Orthorhombic Hf3ZrCo2 from first principles

The starting structure is a calculated one from the Alexandria database (agm005620857).

Method
Structure relaxed by PBEsol in a DFT program. Also run on that structure: the hybrid HSE06. Relaxed separately: the machine-learned potential PET-OMat-S and r2SCAN.

Computing times, on virtual CPUs of a shared AMD EPYC server
Method | k-points | One run
PBEsol | 7×4×5 | 76 s on 2 CPUs
r2SCAN | 7×4×5 | 1.8 min on 1 CPU
HSE06 | 7×4×5 | 5 min on 8 CPUs
HISS | 7×4×5 | 2.9 min on 8 CPUs
PET-OMat-S | n/a | under 1 s on 1 CPU
One run is the wall time to compute the 12-atom cell from scratch, at fixed geometry with those k-points, plus any analysis of its bands, orbitals and charges, which differs between methods.

The properties listed below are for a state with no moment on Co. HSE06 tends to make a metal's bands too wide and its moments too large, so a GGA is often nearer to measurement. The density of states is a broadened average over interpolated bands, and can be 20% or more from the value at the Fermi level itself.

Structure
The crystal is orthorhombic, Pmc21 (No. 26), with a = 4.331 Å, b = 7.755 Å, c = 6.299 Å. Its sites are Co 2a (0, 0.665, 0.266), 2b (1/2, 0.161, 0.260); Zr 2b (1/2, 0.420, 0.026); Hf 2a (0, 0.077, 0.001), 2a (0, 0.335, 0.365), 2b (1/2, 0.164, 0.662).

Properties
Property | PBEsol | HSE06 | PET-OMat-S | r2SCAN
Formation energy (eV/atom) | −0.305 | n/a | −0.309 | −0.225
Volume per atom (Å³) | 17.63 | n/a | 18.31 | 18.08
Bulk modulus (GPa) | 140 | n/a | 127 | 135
Density of states within 0.4 eV of E_F (states/eV per atom) | 0.77 | 0.54 | n/a | 0.69
Shear modulus (GPa) | 44 | n/a | 43 | 45
Debye temperature from elasticity (K) | 249 | n/a | 249 | 252
Highest phonon at Γ (cm⁻¹) | 226 | n/a | 228 | n/a

It has no band gap in PBEsol, and the states at the Fermi level are mainly Hf d and Co d. It has none in HSE06 or HISS either.

Stability
At 0 K, PBEsol finds no imaginary vibration at the zone centre.